Relaxed structures: Ba4Bi2S

One point defect at a time was put into Ba4Bi2S: S vacancy; S interstitial. The perfect cell has 28 atoms. Its lattice was held, and the atoms relaxed.

Ba4Bi2S (C2/m), relaxed in r2SCAN:
{"group": "C2/m", "cell": {"a": 14.114, "b": 4.864, "c": 9.39, "beta": 115.78}, "sites": [["Ba", "4i", 0.0758, 0, 0.3771], ["Ba", "4i", 0.1608, 0.5, 0.0659], ["Bi", "4i", 0.1577, 0.5, 0.6866], ["S", "2a", 0, 0, 0]]}

A neutral S vacancy in Ba4Bi2S (C2/m), 28-atom cell, spin-polarized, relaxed in r2SCAN:
{"group": "C2/m", "cell": {"a": 18.78, "b": 9.727, "c": 14.114, "beta": 115.78}, "sites": [["Ba", "4i", 0.0297, 0, 0.6631], ["Ba", "4i", 0.0363, 0.5, 0.6574], ["Ba", "4i", 0.1876, 0.5, 0.0689], ["Ba", "4i", 0.1919, 0, 0.081], ["Ba", "8j", 0.035, 0.2637, 0.1655], ["Ba", "8j", 0.1877, 0.2483, 0.5771], ["Bi", "4i", 0.1561, 0.5, 0.3544], ["Bi", "4i", 0.1573, 0, 0.3267], ["Bi", "8j", 0.1559, 0.2492, 0.842], ["S", "2b", 0, 0.5, 0], ["S", "4h", 0, 0.244, 0.5]]}

A neutral S vacancy in Ba4Bi2S (C2/m), 28-atom cell, spin-polarized, relaxed in PBEsol:
{"group": "C2/m", "cell": {"a": 18.524, "b": 9.601, "c": 13.633, "beta": 115.29}, "sites": [["Ba", "4i", 0.0298, 0, 0.6634], ["Ba", "4i", 0.036, 0.5, 0.6585], ["Ba", "4i", 0.1876, 0.5, 0.0747], ["Ba", "4i", 0.1932, 0, 0.0816], ["Ba", "8j", 0.0355, 0.2623, 0.1658], ["Ba", "8j", 0.1855, 0.2477, 0.575], ["Bi", "4i", 0.1577, 0.5, 0.3533], ["Bi", "4i", 0.1591, 0, 0.3319], ["Bi", "8j", 0.1561, 0.2486, 0.8459], ["S", "2b", 0, 0.5, 0], ["S", "4h", 0, 0.2447, 0.5]]}

A neutral S interstitial in Ba4Bi2S (C2/m), 28-atom cell, relaxed in r2SCAN:
29
Lattice="0 9.7272 0 4.135 -4.8636 -8.4304 -14.1141 0 -0.085" pbc="T T T"
S -9.961 0.044 -8.355
S -9.961 4.819 -8.355
Ba -0.944 0 -8.047
Ba -0.944 4.864 -8.047
Ba -7.829 2.432 -7.892
Ba -8.049 -2.432 -7.364
Bi -5.991 0.005 -6.046
Bi -5.991 4.859 -6.046
Bi 0.531 -2.432 -5.913
Bi 0.494 2.432 -5.787
Ba -3.277 -2.432 -5.514
Ba -3.256 2.432 -5.528
Ba -10.729 0.141 -5.3
Ba -10.729 4.722 -5.3
S -9.285 2.432 -3.668
Ba -6.166 2.432 -3.401
Ba -6.222 7.295 -3.318
Ba 0.239 -0.117 -3.191
Ba 0.239 4.981 -3.191
Bi -10.668 7.295 -2.853
Bi -3.38 -0.025 -2.717
Bi -3.38 4.888 -2.717
Bi -11.482 2.432 -2.248
Ba -9.032 0.118 -0.99
Ba -9.032 4.745 -0.99
Ba -1.881 2.432 -0.571
Ba -1.963 7.295 -0.474
S -6.97 2.432 -0.33
S -7.013 7.295 -0.299

A neutral S interstitial in Ba4Bi2S (C2/m), 28-atom cell, relaxed in PBEsol:
29
Lattice="0 9.6012 0 4.0011 -4.8006 -8.353 -13.6327 0 -0.0723" pbc="T T T"
S -9.617 0.094 -8.345
S -9.617 4.707 -8.345
Ba -7.515 2.4 -7.953
Ba -0.865 0.001 -7.94
Ba -0.865 4.8 -7.94
Ba -7.881 -2.4 -7.255
Bi 0.69 -2.4 -5.892
Bi -5.888 0.02 -5.943
Bi -5.888 4.78 -5.943
Bi 0.53 2.4 -5.673
Ba -3.161 2.4 -5.473
Ba -3.218 -2.4 -5.434
Ba -10.202 0.186 -5.269
Ba -10.202 4.614 -5.269
S -8.959 2.4 -3.479
Ba -5.953 2.4 -3.319
Ba -6.201 7.201 -3.263
Ba 0.252 -0.159 -3.195
Ba 0.252 4.959 -3.195
Bi -10.155 7.201 -2.908
Bi -3.322 -0.043 -2.729
Bi -3.322 4.843 -2.729
Bi -11.198 2.4 -2.158
Ba -8.737 0.161 -0.932
Ba -8.737 4.639 -0.932
Ba -1.764 2.4 -0.67
Ba -1.943 7.201 -0.473
S -6.706 2.4 -0.246
S -6.789 7.201 -0.218
